Relaxed structures: V6GaSi

In V6GaSi, one Ga atom in 4 was replaced by Cu or Ge. All runs used one cell of 32 atoms, in which the atoms and the lattice relaxed.

V6GaSi (Pm-3), relaxed in PBEsol (GPAW):
{"group": "Pm-3", "cell": {"a": 4.702}, "sites": [["Ga", "1b", 0.5, 0.5, 0.5], ["Si", "1a", 0, 0, 0], ["V", "6g", 0, 0.2421, 0.5]]}

Cu substituting for Ga in V6GaSi (Pm-3), 1 in 4, relaxed in PBEsol (GPAW):
{"group": "Im-3", "cell": {"a": 9.386}, "sites": [["Cu", "2a", 0, 0, 0], ["Ga", "6b", 0, 0, 0.5], ["Si", "8c", 0.25, 0.25, 0.25], ["V", "24g", 0, 0.2491, 0.3691], ["V", "24g", 0, 0.2501, 0.1255]]}

Ge substituting for Ga in V6GaSi (Pm-3), 1 in 4, relaxed in PBEsol (GPAW):
{"group": "Im-3", "cell": {"a": 9.399}, "sites": [["Ga", "6b", 0, 0, 0.5], ["Ge", "2a", 0, 0, 0], ["Si", "8c", 0.25, 0.25, 0.25], ["V", "24g", 0, 0.2485, 0.1293], ["V", "24g", 0, 0.2502, 0.3718]]}
